Cu2CdSiS4 (I-42m)

The starting structure is a calculated one from the Alexandria database (agm002242450).

How was it computed?
Our DFT code relaxed the cell in HSE06, with our DFT code's soft PAW datasets, plane waves to 420 eV, Gaussian smearing of 0.02 eV. A copy was also relaxed with r2SCAN (our DFT code) and r2SCAN+SOC (our DFT code).

Computing times, on virtual CPUs of a shared AMD EPYC server
Method | k-points | One run
HSE06 (our DFT code) | 6×6×6 | 73 s on 4 CPUs
HSE06 (VASP) | 3×3×3 | not given
r2SCAN (our DFT code) | 6×6×6 | 57 s on 1 CPU
SCAN+rVV10 (VASP) | 6×6×6 | not given
r2SCAN+SOC (our DFT code) | 6×6×6 | 98 s on 1 CPU
HISS (our DFT code) | 3×3×3 | 57 s on 1 CPU
One run is the wall time to compute the 8-atom cell from scratch, at fixed geometry with those k-points, plus any analysis of its bands, orbitals and charges, which differs between methods. Semilocal runs correct the energies, forces and stresses of HSE06 (VASP) and HISS (our DFT code) for a coarse k-mesh, and a single run's time leaves them out.

The formation energy's elemental references include the S8 molecule.

Where are the atoms?
The crystal is tetragonal, I-42m (No. 121), with a = 5.474 Å, c = 10.380 Å. Its sites are Si 2b (0, 0, 1/2); S 8i (0.282, 0.282, 0.1269); Cu 4d (0, 1/2, 1/4); Cd 2a (0, 0, 0). Cd has 4 S at 2.55 Å; Si has 4 S at 2.14 Å; Cu has 4 S at 2.33 Å.

What does the calculation predict?
Band gap (eV): HSE06 gives 2.30, r2SCAN gives 1.40, r2SCAN+SOC gives 1.38
Formation energy (eV/atom): HSE06 gives −0.664, r2SCAN gives −0.660, r2SCAN+SOC gives −0.659
Volume per atom (Å³): HSE06 gives 19.44, r2SCAN gives 19.08, r2SCAN+SOC gives 19.08
Harmonic-mean electron mass (m_e): r2SCAN gives 0.214, r2SCAN+SOC gives 0.214
Harmonic-mean hole mass (m_e): r2SCAN gives 0.62, r2SCAN+SOC gives 0.65

In HSE06 the gap is direct; the valence edge is mainly Cu d and S p; the conduction edge is mainly S s and Cd s. The hybrid HISS in our DFT code disagrees on the band gap, giving 2.88 eV.

What has been measured?
A sample of this composition has been made, with a cell that fits Pmn21 (Treece et al., 2023).

What is known of its stability?
At 0 K, PBEsol in our DFT code finds no imaginary vibration at the zone centre.